Relaxed structures: NbO

The amount of W in NbO was varied, by putting it in place of one Nb atom in cells of 48, 24 and 12 atoms. In each cell the atoms and the lattice relaxed.

NbO (Pm-3m), relaxed in HISS (our DFT code):
{"group": "Pm-3m", "cell": {"a": 4.191}, "sites": [["Nb", "3c", 0, 0.5, 0.5], ["O", "3d", 0, 0, 0.5]]}

W substituting for Nb in NbO (Pm-3m), 4.17% W, relaxed in r2SCAN (our DFT code):
{"group": "P4/mmm", "cell": {"a": 8.422, "c": 8.434}, "sites": [["Nb", "1b", 0, 0, 0.5], ["Nb", "1c", 0.5, 0.5, 0], ["Nb", "1d", 0.5, 0.5, 0.5], ["Nb", "2e", 0, 0.5, 0.5], ["Nb", "2f", 0, 0.5, 0], ["Nb", "8s", 0, 0.2487, 0.2496], ["Nb", "8t", 0.2497, 0.5, 0.2501], ["O", "4l", 0, 0.2467, 0], ["O", "4m", 0, 0.2499, 0.5], ["O", "4n", 0.2501, 0.5, 0], ["O", "4o", 0.25, 0.5, 0.5], ["O", "8r", 0.2499, 0.2499, 0.2494], ["W", "1a", 0, 0, 0]]}

W substituting for Nb in NbO (Pm-3m), 4.17% W, relaxed in PBEsol (our DFT code):
{"group": "P4/mmm", "cell": {"a": 8.369, "c": 8.382}, "sites": [["Nb", "1b", 0, 0, 0.5], ["Nb", "1c", 0.5, 0.5, 0], ["Nb", "1d", 0.5, 0.5, 0.5], ["Nb", "2e", 0, 0.5, 0.5], ["Nb", "2f", 0, 0.5, 0], ["Nb", "8s", 0, 0.2488, 0.2497], ["Nb", "8t", 0.2497, 0.5, 0.2501], ["O", "4l", 0, 0.247, 0], ["O", "4m", 0, 0.25, 0.5], ["O", "4n", 0.2501, 0.5, 0], ["O", "4o", 0.25, 0.5, 0.5], ["O", "8r", 0.2499, 0.2499, 0.2495], ["W", "1a", 0, 0, 0]]}

W substituting for Nb in NbO (Pm-3m), 4.17% W, relaxed in HISS (our DFT code):
{"group": "P4/mmm", "cell": {"a": 8.37, "c": 8.382}, "sites": [["Nb", "1b", 0, 0, 0.5], ["Nb", "1c", 0.5, 0.5, 0], ["Nb", "1d", 0.5, 0.5, 0.5], ["Nb", "2e", 0, 0.5, 0.5], ["Nb", "2f", 0, 0.5, 0], ["Nb", "8s", 0, 0.2488, 0.2499], ["Nb", "8t", 0.249, 0.5, 0.2501], ["O", "4l", 0, 0.2456, 0], ["O", "4m", 0, 0.2497, 0.5], ["O", "4n", 0.2495, 0.5, 0], ["O", "4o", 0.2498, 0.5, 0.5], ["O", "8r", 0.2497, 0.2497, 0.2489], ["W", "1a", 0, 0, 0]]}

W substituting for Nb in NbO (Pm-3m), 4.17% W, relaxed in HSE06 (our DFT code):
{"group": "P4/mmm", "cell": {"a": 8.382, "c": 8.392}, "sites": [["Nb", "1b", 0, 0, 0.5], ["Nb", "1c", 0.5, 0.5, 0], ["Nb", "1d", 0.5, 0.5, 0.5], ["Nb", "2e", 0, 0.5, 0.5], ["Nb", "2f", 0, 0.5, 0], ["Nb", "8s", 0, 0.2488, 0.2497], ["Nb", "8t", 0.2496, 0.5, 0.2502], ["O", "4l", 0, 0.2466, 0], ["O", "4m", 0, 0.2498, 0.5], ["O", "4n", 0.2499, 0.5, 0], ["O", "4o", 0.2499, 0.5, 0.5], ["O", "8r", 0.2498, 0.2498, 0.2492], ["W", "1a", 0, 0, 0]]}

W substituting for Nb in NbO (Pm-3m), 8.33% W, relaxed in r2SCAN (our DFT code):
{"group": "I4/mmm", "cell": {"a": 8.41, "c": 8.43}, "sites": [["Nb", "2b", 0, 0, 0.5], ["Nb", "4c", 0, 0.5, 0], ["Nb", "16n", 0, 0.2489, 0.2495], ["O", "8f", 0.25, 0.25, 0.25], ["O", "8i", 0, 0.2465, 0], ["O", "8j", 0, 0.25, 0.5], ["W", "2a", 0, 0, 0]]}

W substituting for Nb in NbO (Pm-3m), 8.33% W, relaxed in PBEsol (our DFT code):
{"group": "I4/mmm", "cell": {"a": 8.358, "c": 8.382}, "sites": [["Nb", "2b", 0, 0, 0.5], ["Nb", "4c", 0, 0.5, 0], ["Nb", "16n", 0, 0.2489, 0.2496], ["O", "8f", 0.25, 0.25, 0.25], ["O", "8i", 0, 0.2469, 0], ["O", "8j", 0, 0.2499, 0.5], ["W", "2a", 0, 0, 0]]}

W substituting for Nb in NbO (Pm-3m), 8.33% W, relaxed in HISS (our DFT code):
{"group": "I4/mmm", "cell": {"a": 8.359, "c": 8.376}, "sites": [["Nb", "2b", 0, 0, 0.5], ["Nb", "4c", 0, 0.5, 0], ["Nb", "16n", 0, 0.2492, 0.2497], ["O", "8f", 0.25, 0.25, 0.25], ["O", "8i", 0, 0.246, 0], ["O", "8j", 0, 0.25, 0.5], ["W", "2a", 0, 0, 0]]}

W substituting for Nb in NbO (Pm-3m), 8.33% W, relaxed in HSE06 (our DFT code):
{"group": "I4/mmm", "cell": {"a": 8.37, "c": 8.387}, "sites": [["Nb", "2b", 0, 0, 0.5], ["Nb", "4c", 0, 0.5, 0], ["Nb", "16n", 0, 0.2491, 0.2495], ["O", "8f", 0.25, 0.25, 0.25], ["O", "8i", 0, 0.2467, 0], ["O", "8j", 0, 0.25, 0.5], ["W", "2a", 0, 0, 0]]}

W substituting for Nb in NbO (Pm-3m), 16.7% W, relaxed in r2SCAN (our DFT code):
{"group": "I4/mmm", "cell": {"a": 5.928, "c": 8.434}, "sites": [["Nb", "2b", 0, 0, 0.5], ["Nb", "8f", 0.25, 0.25, 0.25], ["O", "4d", 0, 0.5, 0.25], ["O", "8h", 0.2465, 0.2465, 0], ["W", "2a", 0, 0, 0]]}

W substituting for Nb in NbO (Pm-3m), 16.7% W, relaxed in PBEsol (our DFT code):
{"group": "I4/mmm", "cell": {"a": 5.892, "c": 8.383}, "sites": [["Nb", "2b", 0, 0, 0.5], ["Nb", "8f", 0.25, 0.25, 0.25], ["O", "4d", 0, 0.5, 0.25], ["O", "8h", 0.2469, 0.2469, 0], ["W", "2a", 0, 0, 0]]}

W substituting for Nb in NbO (Pm-3m), 16.7% W, relaxed in LDA (GPAW):
{"group": "I4/mmm", "cell": {"a": 5.833, "c": 8.295}, "sites": [["Nb", "2b", 0, 0, 0.5], ["Nb", "8f", 0.25, 0.25, 0.25], ["O", "4d", 0, 0.5, 0.25], ["O", "8h", 0.2472, 0.2472, 0], ["W", "2a", 0, 0, 0]]}

W substituting for Nb in NbO (Pm-3m), 16.7% W, relaxed in SCAN (VASP):
{"group": "I4/mmm", "cell": {"a": 5.917, "c": 8.41}, "sites": [["Nb", "2b", 0, 0, 0.5], ["Nb", "8f", 0.25, 0.25, 0.25], ["O", "4d", 0, 0.5, 0.25], ["O", "8h", 0.247, 0.247, 0], ["W", "2a", 0, 0, 0]]}

W substituting for Nb in NbO (Pm-3m), 16.7% W, relaxed in HISS (our DFT code):
{"group": "I4/mmm", "cell": {"a": 5.894, "c": 8.371}, "sites": [["Nb", "2b", 0, 0, 0.5], ["Nb", "8f", 0.25, 0.25, 0.25], ["O", "4d", 0, 0.5, 0.25], ["O", "8h", 0.2463, 0.2463, 0], ["W", "2a", 0, 0, 0]]}

W substituting for Nb in NbO (Pm-3m), 16.7% W, relaxed in HSE06 (our DFT code):
{"group": "I4/mmm", "cell": {"a": 5.899, "c": 8.39}, "sites": [["Nb", "2b", 0, 0, 0.5], ["Nb", "8f", 0.25, 0.25, 0.25], ["O", "4d", 0, 0.5, 0.25], ["O", "8h", 0.2466, 0.2466, 0], ["W", "2a", 0, 0, 0]]}
